Relaxed structures: Zr4CN3

Hydrostatic pressure was applied to Zr4CN3. The atoms and the lattice relaxed at each pressure.

Zr4CN3 (R-3m), relaxed in vdW-DF3-opt1 (Quantum ESPRESSO):
{"group": "R-3m", "cell": {"a": 3.253, "c": 31.833}, "sites": [["C", "3a", 0, 0, 0], ["N", "3b", 0, 0, 0.5], ["N", "6c", 0, 0, 0.2487], ["Zr", "6c", 0, 0, 0.1257], ["Zr", "6c", 0, 0, 0.3749]]}

Zr4CN3 (R-3m), relaxed in r2SCAN+SOC (our DFT code):
{"group": "R-3m", "cell": {"a": 3.267, "c": 31.996}, "sites": [["C", "3a", 0, 0, 0], ["N", "3b", 0, 0, 0.5], ["N", "6c", 0, 0, 0.2485], ["Zr", "6c", 0, 0, 0.1258], ["Zr", "6c", 0, 0, 0.3747]]}

Zr4CN3 (R-3m), relaxed in LDA (CP2K):
{"group": "R-3m", "cell": {"a": 3.221, "c": 31.515}, "sites": [["C", "3a", 0, 0, 0], ["N", "3b", 0, 0, 0.5], ["N", "6c", 0, 0, 0.2487], ["Zr", "6c", 0, 0, 0.1257], ["Zr", "6c", 0, 0, 0.375]]}

Zr4CN3 (R-3m), at 3 GPa, relaxed in r2SCAN (our DFT code):
{"group": "R-3m", "cell": {"a": 3.255, "c": 31.869}, "sites": [["C", "3a", 0, 0, 0], ["N", "3b", 0, 0, 0.5], ["N", "6c", 0, 0, 0.2485], ["Zr", "6c", 0, 0, 0.1258], ["Zr", "6c", 0, 0, 0.3747]]}

Zr4CN3 (R-3m), at 3 GPa, relaxed in PBEsol (our DFT code):
{"group": "R-3m", "cell": {"a": 3.231, "c": 31.608}, "sites": [["C", "3a", 0, 0, 0], ["N", "3b", 0, 0, 0.5], ["N", "6c", 0, 0, 0.2487], ["Zr", "6c", 0, 0, 0.1257], ["Zr", "6c", 0, 0, 0.375]]}

Zr4CN3 (R-3m), at 3 GPa, relaxed in vdW-DF3-opt1 (Quantum ESPRESSO):
{"group": "R-3m", "cell": {"a": 3.241, "c": 31.708}, "sites": [["C", "3a", 0, 0, 0], ["N", "3b", 0, 0, 0.5], ["N", "6c", 0, 0, 0.2487], ["Zr", "6c", 0, 0, 0.1257], ["Zr", "6c", 0, 0, 0.3749]]}

Zr4CN3 (R-3m), at 3 GPa, relaxed in r2SCAN+SOC (our DFT code):
{"group": "R-3m", "cell": {"a": 3.254, "c": 31.871}, "sites": [["C", "3a", 0, 0, 0], ["N", "3b", 0, 0, 0.5], ["N", "6c", 0, 0, 0.2485], ["Zr", "6c", 0, 0, 0.1258], ["Zr", "6c", 0, 0, 0.3747]]}

Zr4CN3 (R-3m), at 6 GPa, relaxed in r2SCAN (our DFT code):
{"group": "R-3m", "cell": {"a": 3.243, "c": 31.749}, "sites": [["C", "3a", 0, 0, 0], ["N", "3b", 0, 0, 0.5], ["N", "6c", 0, 0, 0.2485], ["Zr", "6c", 0, 0, 0.1258], ["Zr", "6c", 0, 0, 0.3748]]}

Zr4CN3 (R-3m), at 6 GPa, relaxed in PBEsol (our DFT code):
{"group": "R-3m", "cell": {"a": 3.219, "c": 31.492}, "sites": [["C", "3a", 0, 0, 0], ["N", "3b", 0, 0, 0.5], ["N", "6c", 0, 0, 0.2487], ["Zr", "6c", 0, 0, 0.1257], ["Zr", "6c", 0, 0, 0.375]]}

Zr4CN3 (R-3m), at 6 GPa, relaxed in vdW-DF3-opt1 (Quantum ESPRESSO):
{"group": "R-3m", "cell": {"a": 3.229, "c": 31.59}, "sites": [["C", "3a", 0, 0, 0], ["N", "3b", 0, 0, 0.5], ["N", "6c", 0, 0, 0.2487], ["Zr", "6c", 0, 0, 0.1257], ["Zr", "6c", 0, 0, 0.375]]}

Zr4CN3 (R-3m), at 6 GPa, relaxed in r2SCAN+SOC (our DFT code):
{"group": "R-3m", "cell": {"a": 3.243, "c": 31.751}, "sites": [["C", "3a", 0, 0, 0], ["N", "3b", 0, 0, 0.5], ["N", "6c", 0, 0, 0.2485], ["Zr", "6c", 0, 0, 0.1258], ["Zr", "6c", 0, 0, 0.3748]]}

Zr4CN3 (R-3m), at 9 GPa, relaxed in r2SCAN (our DFT code):
{"group": "R-3m", "cell": {"a": 3.231, "c": 31.634}, "sites": [["C", "3a", 0, 0, 0], ["N", "3b", 0, 0, 0.5], ["N", "6c", 0, 0, 0.2486], ["Zr", "6c", 0, 0, 0.1258], ["Zr", "6c", 0, 0, 0.3748]]}

Zr4CN3 (R-3m), at 9 GPa, relaxed in PBEsol (our DFT code):
{"group": "R-3m", "cell": {"a": 3.208, "c": 31.382}, "sites": [["C", "3a", 0, 0, 0], ["N", "3b", 0, 0, 0.5], ["N", "6c", 0, 0, 0.2487], ["Zr", "6c", 0, 0, 0.1257], ["Zr", "6c", 0, 0, 0.375]]}

Zr4CN3 (R-3m), at 9 GPa, relaxed in vdW-DF3-opt1 (Quantum ESPRESSO):
{"group": "R-3m", "cell": {"a": 3.218, "c": 31.478}, "sites": [["C", "3a", 0, 0, 0], ["N", "3b", 0, 0, 0.5], ["N", "6c", 0, 0, 0.2487], ["Zr", "6c", 0, 0, 0.1257], ["Zr", "6c", 0, 0, 0.375]]}

Zr4CN3 (R-3m), at 9 GPa, relaxed in r2SCAN+SOC (our DFT code):
{"group": "R-3m", "cell": {"a": 3.231, "c": 31.638}, "sites": [["C", "3a", 0, 0, 0], ["N", "3b", 0, 0, 0.5], ["N", "6c", 0, 0, 0.2486], ["Zr", "6c", 0, 0, 0.1258], ["Zr", "6c", 0, 0, 0.3748]]}

Zr4CN3 (R-3m), at 9 GPa, relaxed in HSE06 (our DFT code):
{"group": "R-3m", "cell": {"a": 3.215, "c": 31.523}, "sites": [["C", "3a", 0, 0, 0], ["N", "3b", 0, 0, 0.5], ["N", "6c", 0, 0, 0.2486], ["Zr", "6c", 0, 0, 0.1258], ["Zr", "6c", 0, 0, 0.3748]]}

Zr4CN3 (R-3m), at 9 GPa, relaxed in LDA (CP2K):
{"group": "R-3m", "cell": {"a": 3.188, "c": 31.19}, "sites": [["C", "3a", 0, 0, 0], ["N", "3b", 0, 0, 0.5], ["N", "6c", 0, 0, 0.2488], ["Zr", "6c", 0, 0, 0.1257], ["Zr", "6c", 0, 0, 0.3751]]}
